Relaxed structures: Mg3BN3

Biaxial strain was applied to Mg3BN3 in the (0001) plane. Positive strain is tensile. The atoms and the rest of the lattice relaxed, so that the only stress is the imposed one.

Mg3BN3 (P63/mmc), -1% biaxial strain in the (0001) plane, relaxed in HSE06 (VASP):
{"group": "P6_3/mmc", "cell": {"a": 3.495, "c": 16.104}, "sites": [["B", "2a", 0, 0, 0], ["Mg", "2b", 0, 0, 0.25], ["Mg", "4f", "1/3", "2/3", 0.1231], ["N", "2c", "1/3", "2/3", 0.25], ["N", "4e", 0, 0, 0.0829]]}

Mg3BN3 (P63/mmc), -1% biaxial strain in the (0001) plane, relaxed in PBEsol (VASP):
{"group": "P6_3/mmc", "cell": {"a": 3.498, "c": 16.121}, "sites": [["B", "2a", 0, 0, 0], ["Mg", "2b", 0, 0, 0.25], ["Mg", "4f", "1/3", "2/3", 0.1229], ["N", "2c", "1/3", "2/3", 0.25], ["N", "4e", 0, 0, 0.0835]]}

Mg3BN3 (P63/mmc), -1% biaxial strain in the (0001) plane, relaxed in r2SCAN (VASP):
{"group": "P6_3/mmc", "cell": {"a": 3.493, "c": 16.088}, "sites": [["B", "2a", 0, 0, 0], ["Mg", "2b", 0, 0, 0.25], ["Mg", "4f", "1/3", "2/3", 0.1229], ["N", "2c", "1/3", "2/3", 0.25], ["N", "4e", 0, 0, 0.0832]]}

Mg3BN3 (P63/mmc), -2% biaxial strain in the (0001) plane, relaxed in HSE06 (VASP):
{"group": "P6_3/mmc", "cell": {"a": 3.46, "c": 16.182}, "sites": [["B", "2a", 0, 0, 0], ["Mg", "2b", 0, 0, 0.25], ["Mg", "4f", "1/3", "2/3", 0.1232], ["N", "2c", "1/3", "2/3", 0.25], ["N", "4e", 0, 0, 0.0825]]}

Mg3BN3 (P63/mmc), -2% biaxial strain in the (0001) plane, relaxed in PBEsol (VASP):
{"group": "P6_3/mmc", "cell": {"a": 3.463, "c": 16.204}, "sites": [["B", "2a", 0, 0, 0], ["Mg", "2b", 0, 0, 0.25], ["Mg", "4f", "1/3", "2/3", 0.1231], ["N", "2c", "1/3", "2/3", 0.25], ["N", "4e", 0, 0, 0.083]]}

Mg3BN3 (P63/mmc), -2% biaxial strain in the (0001) plane, relaxed in r2SCAN (VASP):
{"group": "P6_3/mmc", "cell": {"a": 3.457, "c": 16.167}, "sites": [["B", "2a", 0, 0, 0], ["Mg", "2b", 0, 0, 0.25], ["Mg", "4f", "1/3", "2/3", 0.1231], ["N", "2c", "1/3", "2/3", 0.25], ["N", "4e", 0, 0, 0.0827]]}

Mg3BN3 (P63/mmc), -3% biaxial strain in the (0001) plane, relaxed in HSE06 (VASP):
{"group": "P6_3/mmc", "cell": {"a": 3.424, "c": 16.26}, "sites": [["B", "2a", 0, 0, 0], ["Mg", "2b", 0, 0, 0.25], ["Mg", "4f", "1/3", "2/3", 0.1234], ["N", "2c", "1/3", "2/3", 0.25], ["N", "4e", 0, 0, 0.082]]}

Mg3BN3 (P63/mmc), -3% biaxial strain in the (0001) plane, relaxed in PBEsol (VASP):
{"group": "P6_3/mmc", "cell": {"a": 3.427, "c": 16.287}, "sites": [["B", "2a", 0, 0, 0], ["Mg", "2b", 0, 0, 0.25], ["Mg", "4f", "1/3", "2/3", 0.1232], ["N", "2c", "1/3", "2/3", 0.25], ["N", "4e", 0, 0, 0.0825]]}

Mg3BN3 (P63/mmc), -3% biaxial strain in the (0001) plane, relaxed in r2SCAN (VASP):
{"group": "P6_3/mmc", "cell": {"a": 3.422, "c": 16.247}, "sites": [["B", "2a", 0, 0, 0], ["Mg", "2b", 0, 0, 0.25], ["Mg", "4f", "1/3", "2/3", 0.1233], ["N", "2c", "1/3", "2/3", 0.25], ["N", "4e", 0, 0, 0.0822]]}

Mg3BN3 (P63/mmc), -3% biaxial strain in the (0001) plane, other dimensions held, relaxed in HSE06 (VASP):
{"group": "P6_3/mmc", "cell": {"a": 3.424, "c": 16.028}, "sites": [["B", "2a", 0, 0, 0], ["Mg", "2b", 0, 0, 0.25], ["Mg", "4f", "1/3", "2/3", 0.1233], ["N", "2c", "1/3", "2/3", 0.25], ["N", "4e", 0, 0, 0.083]]}

Mg3BN3 (P63/mmc), -3% biaxial strain in the (0001) plane, other dimensions held, relaxed in PBEsol (VASP):
{"group": "P6_3/mmc", "cell": {"a": 3.427, "c": 16.04}, "sites": [["B", "2a", 0, 0, 0], ["Mg", "2b", 0, 0, 0.25], ["Mg", "4f", "1/3", "2/3", 0.1231], ["N", "2c", "1/3", "2/3", 0.25], ["N", "4e", 0, 0, 0.0835]]}

Mg3BN3 (P63/mmc), -3% biaxial strain in the (0001) plane, other dimensions held, relaxed in r2SCAN (VASP):
{"group": "P6_3/mmc", "cell": {"a": 3.422, "c": 16.011}, "sites": [["B", "2a", 0, 0, 0], ["Mg", "2b", 0, 0, 0.25], ["Mg", "4f", "1/3", "2/3", 0.1232], ["N", "2c", "1/3", "2/3", 0.25], ["N", "4e", 0, 0, 0.0832]]}
